Relaxed structures: GaAs

In GaAs, one As atom in 27 was replaced by Cl or Br. All runs used one cell of 54 atoms, in which the atoms and the lattice relaxed.

GaAs (F-43m), relaxed in rVV10 (our DFT code):
{"group": "F-43m", "cell": {"a": 5.783}, "sites": [["As", "4d", 0.25, 0.25, 0.75], ["Ga", "4a", 0, 0, 0]]}

GaAs (F-43m), relaxed in r2SCAN+rVV10 (our DFT code):
{"group": "F-43m", "cell": {"a": 5.646}, "sites": [["As", "4d", 0.25, 0.25, 0.75], ["Ga", "4a", 0, 0, 0]]}

Cl substituting for As in GaAs (F-43m), 1 in 27, relaxed in r2SCAN (our DFT code):
{"group": "F-43m", "cell": {"a": 17.102}, "sites": [["As", "16e", 0.0831, 0.0831, 0.0831], ["As", "16e", 0.0834, 0.0834, 0.4166], ["As", "24g", 0.0838, 0.25, 0.25], ["As", "48h", 0.0826, 0.0826, 0.7516], ["Cl", "4d", 0.25, 0.25, 0.75], ["Ga", "4a", 0, 0, 0], ["Ga", "16e", 0.1586, 0.1586, 0.6586], ["Ga", "16e", 0.1667, 0.1667, 0.3333], ["Ga", "24f", 0, 0, 0.334], ["Ga", "48h", 0.0016, 0.167, 0.167]]}

Cl substituting for As in GaAs (F-43m), 1 in 27, relaxed in PBEsol (GPAW):
{"group": "F-43m", "cell": {"a": 17.165}, "sites": [["As", "16e", 0.083, 0.083, 0.083], ["As", "16e", 0.0834, 0.0834, 0.4166], ["As", "24g", 0.084, 0.25, 0.25], ["As", "48h", 0.0825, 0.0825, 0.7518], ["Cl", "4d", 0.25, 0.25, 0.75], ["Ga", "4a", 0, 0, 0], ["Ga", "16e", 0.1592, 0.1592, 0.6592], ["Ga", "16e", 0.1667, 0.1667, 0.3333], ["Ga", "24f", 0, 0, 0.3341], ["Ga", "48h", 0.0017, 0.1669, 0.1669]]}

Cl substituting for As in GaAs (F-43m), 1 in 27, relaxed in rVV10 (our DFT code):
{"group": "F-43m", "cell": {"a": 17.438}, "sites": [["As", "16e", 0.083, 0.083, 0.083], ["As", "16e", 0.0834, 0.0834, 0.4166], ["As", "24g", 0.084, 0.25, 0.25], ["As", "48h", 0.0825, 0.0825, 0.7519], ["Cl", "4d", 0.25, 0.25, 0.75], ["Ga", "4a", 0, 0, 0], ["Ga", "16e", 0.1585, 0.1585, 0.6585], ["Ga", "16e", 0.1667, 0.1667, 0.3333], ["Ga", "24f", 0, 0, 0.3341], ["Ga", "48h", 0.0019, 0.167, 0.167]]}

Cl substituting for As in GaAs (F-43m), 1 in 27, relaxed in r2SCAN+rVV10 (our DFT code):
{"group": "F-43m", "cell": {"a": 17.036}, "sites": [["As", "16e", 0.0831, 0.0831, 0.0831], ["As", "16e", 0.0834, 0.0834, 0.4166], ["As", "24g", 0.0839, 0.25, 0.25], ["As", "48h", 0.0826, 0.0826, 0.7516], ["Cl", "4d", 0.25, 0.25, 0.75], ["Ga", "4a", 0, 0, 0], ["Ga", "16e", 0.1589, 0.1589, 0.6589], ["Ga", "16e", 0.1667, 0.1667, 0.3333], ["Ga", "24f", 0, 0, 0.3339], ["Ga", "48h", 0.0015, 0.167, 0.167]]}

Cl substituting for As in GaAs (F-43m), 1 in 27, relaxed in LDA (CP2K):
{"group": "F-43m", "cell": {"a": 16.958}, "sites": [["As", "16e", 0.0831, 0.0831, 0.0831], ["As", "16e", 0.0834, 0.0834, 0.4165], ["As", "24g", 0.0839, 0.25, 0.25], ["As", "48h", 0.0825, 0.0825, 0.7517], ["Cl", "4d", 0.25, 0.25, 0.75], ["Ga", "4a", 0, 0, 0], ["Ga", "16e", 0.1594, 0.1594, 0.6594], ["Ga", "16e", 0.1667, 0.1667, 0.3333], ["Ga", "24f", 0, 0, 0.334], ["Ga", "48h", 0.0016, 0.1669, 0.1669]]}

Br substituting for As in GaAs (F-43m), 1 in 27, relaxed in r2SCAN (our DFT code):
{"group": "F-43m", "cell": {"a": 17.126}, "sites": [["As", "16e", 0.0831, 0.0831, 0.0831], ["As", "16e", 0.0834, 0.0834, 0.4166], ["As", "24g", 0.084, 0.25, 0.25], ["As", "48h", 0.0822, 0.0822, 0.7517], ["Br", "4d", 0.25, 0.25, 0.75], ["Ga", "4a", 0, 0, 0], ["Ga", "16e", 0.1564, 0.1564, 0.6564], ["Ga", "16e", 0.1667, 0.1667, 0.3333], ["Ga", "24f", 0, 0, 0.334], ["Ga", "48h", 0.0018, 0.1671, 0.1671]]}

Br substituting for As in GaAs (F-43m), 1 in 27, relaxed in PBEsol (GPAW):
{"group": "F-43m", "cell": {"a": 17.188}, "sites": [["As", "16e", 0.083, 0.083, 0.083], ["As", "16e", 0.0834, 0.0834, 0.4166], ["As", "24g", 0.0841, 0.25, 0.25], ["As", "48h", 0.0821, 0.0821, 0.7519], ["Br", "4d", 0.25, 0.25, 0.75], ["Ga", "4a", 0, 0, 0], ["Ga", "16e", 0.1569, 0.1569, 0.6569], ["Ga", "16e", 0.1666, 0.1666, 0.3334], ["Ga", "24f", 0, 0, 0.3341], ["Ga", "48h", 0.0019, 0.167, 0.167]]}

Br substituting for As in GaAs (F-43m), 1 in 27, relaxed in rVV10 (our DFT code):
{"group": "F-43m", "cell": {"a": 17.461}, "sites": [["As", "16e", 0.083, 0.083, 0.083], ["As", "16e", 0.0834, 0.0834, 0.4166], ["As", "24g", 0.0841, 0.25, 0.25], ["As", "48h", 0.0821, 0.0821, 0.752], ["Br", "4d", 0.25, 0.25, 0.75], ["Ga", "4a", 0, 0, 0], ["Ga", "16e", 0.1563, 0.1563, 0.6563], ["Ga", "16e", 0.1666, 0.1666, 0.3334], ["Ga", "24f", 0, 0, 0.3341], ["Ga", "48h", 0.002, 0.1671, 0.1671]]}

Br substituting for As in GaAs (F-43m), 1 in 27, relaxed in r2SCAN+rVV10 (our DFT code):
{"group": "F-43m", "cell": {"a": 17.06}, "sites": [["As", "16e", 0.0831, 0.0831, 0.0831], ["As", "16e", 0.0834, 0.0834, 0.4166], ["As", "24g", 0.084, 0.25, 0.25], ["As", "48h", 0.0822, 0.0822, 0.7517], ["Br", "4d", 0.25, 0.25, 0.75], ["Ga", "4a", 0, 0, 0], ["Ga", "16e", 0.1566, 0.1566, 0.6566], ["Ga", "16e", 0.1666, 0.1666, 0.3334], ["Ga", "24f", 0, 0, 0.334], ["Ga", "48h", 0.0017, 0.167, 0.167]]}

Br substituting for As in GaAs (F-43m), 1 in 27, relaxed in LDA (CP2K):
{"group": "F-43m", "cell": {"a": 16.983}, "sites": [["As", "16e", 0.0831, 0.0831, 0.0831], ["As", "16e", 0.0834, 0.0834, 0.4166], ["As", "24g", 0.0841, 0.25, 0.25], ["As", "48h", 0.0821, 0.0821, 0.7519], ["Br", "4d", 0.25, 0.25, 0.75], ["Ga", "4a", 0, 0, 0], ["Ga", "16e", 0.157, 0.157, 0.657], ["Ga", "16e", 0.1666, 0.1666, 0.3334], ["Ga", "24f", 0, 0, 0.3341], ["Ga", "48h", 0.0018, 0.1671, 0.1671]]}
